Relaxed structures: Tl2SnCl6

Biaxial strain was applied to Tl2SnCl6 in the (001) plane. Positive strain is tensile. The atoms and the rest of the lattice relaxed, so that the only stress is the imposed one.

Tl2SnCl6 (Fm-3m), unstable to distortion according to a learned potential, relaxed in LDA (SIESTA):
{"group": "Fm-3m", "cell": {"a": 9.54}, "sites": [["Cl", "24e", 0, 0, 0.2562], ["Sn", "4a", 0, 0, 0], ["Tl", "8c", 0.25, 0.25, 0.25]]}

Tl2SnCl6 (Fm-3m), -1.2% biaxial strain in the (001) plane, relaxed in r2SCAN (our DFT code):
{"group": "I4/mmm", "cell": {"a": 7.002, "c": 10.148}, "sites": [["Cl", "4e", 0, 0, 0.2416], ["Cl", "8h", 0.2462, 0.2462, 0], ["Sn", "2a", 0, 0, 0], ["Tl", "4d", 0, 0.5, 0.25]]}

Tl2SnCl6 (Fm-3m), -1.2% biaxial strain in the (001) plane, relaxed in PBEsol (our DFT code):
{"group": "I4/mmm", "cell": {"a": 6.901, "c": 10.0}, "sites": [["Cl", "4e", 0, 0, 0.2447], ["Cl", "8h", 0.2494, 0.2494, 0], ["Sn", "2a", 0, 0, 0], ["Tl", "4d", 0, 0.5, 0.25]]}

Tl2SnCl6 (Fm-3m), -1.2% biaxial strain in the (001) plane, relaxed in LDA (SIESTA):
{"group": "I4/mmm", "cell": {"a": 6.665, "c": 9.666}, "sites": [["Cl", "4e", 0, 0, 0.2537], ["Cl", "8h", 0.2415, 0.2415, 0.5], ["Sn", "2a", 0, 0, 0], ["Tl", "4d", 0, 0.5, 0.25]]}

Tl2SnCl6 (Fm-3m), -2.4% biaxial strain in the (001) plane, relaxed in r2SCAN (our DFT code):
{"group": "I4/mmm", "cell": {"a": 6.917, "c": 10.269}, "sites": [["Cl", "4e", 0, 0, 0.2394], ["Cl", "8h", 0.2485, 0.2485, 0], ["Sn", "2a", 0, 0, 0], ["Tl", "4d", 0, 0.5, 0.25]]}

Tl2SnCl6 (Fm-3m), -2.4% biaxial strain in the (001) plane, relaxed in PBEsol (our DFT code):
{"group": "I4/mmm", "cell": {"a": 6.817, "c": 10.117}, "sites": [["Cl", "4e", 0, 0, 0.2426], ["Cl", "8h", 0.2483, 0.2483, 0.5], ["Sn", "2a", 0, 0, 0], ["Tl", "4d", 0, 0.5, 0.25]]}

Tl2SnCl6 (Fm-3m), -2.4% biaxial strain in the (001) plane, relaxed in LDA (SIESTA):
{"group": "I4/mmm", "cell": {"a": 6.584, "c": 9.784}, "sites": [["Cl", "4e", 0, 0, 0.2515], ["Cl", "8h", 0.2394, 0.2394, 0.5], ["Sn", "2a", 0, 0, 0], ["Tl", "4d", 0, 0.5, 0.25]]}

Tl2SnCl6 (Fm-3m), -3.6% biaxial strain in the (001) plane, relaxed in r2SCAN (our DFT code):
{"group": "I4/mmm", "cell": {"a": 6.832, "c": 10.387}, "sites": [["Cl", "4e", 0, 0, 0.2375], ["Cl", "8h", 0.2492, 0.2492, 0.5], ["Sn", "2a", 0, 0, 0], ["Tl", "4d", 0, 0.5, 0.25]]}

Tl2SnCl6 (Fm-3m), -3.6% biaxial strain in the (001) plane, relaxed in PBEsol (our DFT code):
{"group": "I4/mmm", "cell": {"a": 6.734, "c": 10.232}, "sites": [["Cl", "4e", 0, 0, 0.2407], ["Cl", "8h", 0.246, 0.246, 0.5], ["Sn", "2a", 0, 0, 0], ["Tl", "4d", 0, 0.5, 0.25]]}

Tl2SnCl6 (Fm-3m), -3.6% biaxial strain in the (001) plane, relaxed in LDA (SIESTA):
{"group": "I4/mmm", "cell": {"a": 6.503, "c": 9.899}, "sites": [["Cl", "4e", 0, 0, 0.2495], ["Cl", "8h", 0.2374, 0.2374, 0.5], ["Sn", "2a", 0, 0, 0], ["Tl", "4d", 0, 0.5, 0.25]]}

Tl2SnCl6 (Fm-3m), -3.6% biaxial strain in the (001) plane, other dimensions held, relaxed in r2SCAN (our DFT code):
{"group": "I4/mmm", "cell": {"a": 6.832, "c": 10.022}, "sites": [["Cl", "4e", 0, 0, 0.2441], ["Cl", "8h", 0.2491, 0.2491, 0.5], ["Sn", "2a", 0, 0, 0], ["Tl", "4d", 0, 0.5, 0.25]]}

Tl2SnCl6 (Fm-3m), -3.6% biaxial strain in the (001) plane, other dimensions held, relaxed in PBEsol (our DFT code):
{"group": "I4/mmm", "cell": {"a": 6.734, "c": 9.878}, "sites": [["Cl", "4e", 0, 0, 0.2472], ["Cl", "8h", 0.2459, 0.2459, 0.5], ["Sn", "2a", 0, 0, 0], ["Tl", "4d", 0, 0.5, 0.25]]}

Tl2SnCl6 (Fm-3m), -3.6% biaxial strain in the (001) plane, other dimensions held, relaxed in LDA (SIESTA):
{"group": "I4/mmm", "cell": {"a": 6.503, "c": 9.54}, "sites": [["Cl", "4e", 0, 0, 0.2558], ["Cl", "8h", 0.2375, 0.2375, 0.5], ["Sn", "2a", 0, 0, 0], ["Tl", "4d", 0, 0.5, 0.25]]}
